Relaxed structures: CuMgBi

In CuMgBi at 3 GPa, every Cu atom was replaced by Ag, In or Au. Each began in the structure of CuMgBi, and the atoms and the lattice relaxed at 3 GPa within its symmetry.

CuMgBi (F-43m), at 3 GPa, relaxed in HSE03:
{"group": "F-43m", "cell": {"a": 6.296}, "sites": [["Bi", "4d", 0.25, 0.25, 0.75], ["Cu", "4a", 0, 0, 0], ["Mg", "4c", 0.25, 0.25, 0.25]]}

AgMgBi (F-43m), at 3 GPa, relaxed in r2SCAN:
{"group": "F-43m", "cell": {"a": 6.573}, "sites": [["Ag", "4a", 0, 0, 0], ["Bi", "4d", 0.25, 0.25, 0.75], ["Mg", "4c", 0.25, 0.25, 0.25]]}

AgMgBi (F-43m), at 3 GPa, relaxed in PBEsol:
{"group": "F-43m", "cell": {"a": 6.536}, "sites": [["Ag", "4a", 0, 0, 0], ["Bi", "4d", 0.25, 0.25, 0.75], ["Mg", "4c", 0.25, 0.25, 0.25]]}

AgMgBi (F-43m), at 3 GPa, relaxed in HSE06:
{"group": "F-43m", "cell": {"a": 6.576}, "sites": [["Ag", "4a", 0, 0, 0], ["Bi", "4d", 0.25, 0.25, 0.75], ["Mg", "4c", 0.25, 0.25, 0.25]]}

AgMgBi (F-43m), at 3 GPa, relaxed in HSE03:
{"group": "F-43m", "cell": {"a": 6.585}, "sites": [["Ag", "4a", 0, 0, 0], ["Bi", "4d", 0.25, 0.25, 0.75], ["Mg", "4c", 0.25, 0.25, 0.25]]}

InMgBi (F-43m), at 3 GPa, relaxed in r2SCAN:
{"group": "F-43m", "cell": {"a": 7.028}, "sites": [["Bi", "4d", 0.25, 0.25, 0.75], ["In", "4a", 0, 0, 0], ["Mg", "4c", 0.25, 0.25, 0.25]]}

InMgBi (F-43m), at 3 GPa, relaxed in PBEsol:
{"group": "F-43m", "cell": {"a": 6.973}, "sites": [["Bi", "4d", 0.25, 0.25, 0.75], ["In", "4a", 0, 0, 0], ["Mg", "4c", 0.25, 0.25, 0.25]]}

InMgBi (F-43m), at 3 GPa, relaxed in HSE06:
{"group": "F-43m", "cell": {"a": 7.03}, "sites": [["Bi", "4d", 0.25, 0.25, 0.75], ["In", "4a", 0, 0, 0], ["Mg", "4c", 0.25, 0.25, 0.25]]}

InMgBi (F-43m), at 3 GPa, relaxed in HSE03:
{"group": "F-43m", "cell": {"a": 7.036}, "sites": [["Bi", "4d", 0.25, 0.25, 0.75], ["In", "4a", 0, 0, 0], ["Mg", "4c", 0.25, 0.25, 0.25]]}

AuMgBi (F-43m), at 3 GPa, relaxed in r2SCAN:
{"group": "F-43m", "cell": {"a": 6.559}, "sites": [["Au", "4a", 0, 0, 0], ["Bi", "4d", 0.25, 0.25, 0.75], ["Mg", "4c", 0.25, 0.25, 0.25]]}

AuMgBi (F-43m), at 3 GPa, relaxed in PBEsol:
{"group": "F-43m", "cell": {"a": 6.536}, "sites": [["Au", "4a", 0, 0, 0], ["Bi", "4d", 0.25, 0.25, 0.75], ["Mg", "4c", 0.25, 0.25, 0.25]]}

AuMgBi (F-43m), at 3 GPa, relaxed in HSE06:
{"group": "F-43m", "cell": {"a": 6.56}, "sites": [["Au", "4a", 0, 0, 0], ["Bi", "4d", 0.25, 0.25, 0.75], ["Mg", "4c", 0.25, 0.25, 0.25]]}

AuMgBi (F-43m), at 3 GPa, relaxed in HSE03:
{"group": "F-43m", "cell": {"a": 6.569}, "sites": [["Au", "4a", 0, 0, 0], ["Bi", "4d", 0.25, 0.25, 0.75], ["Mg", "4c", 0.25, 0.25, 0.25]]}
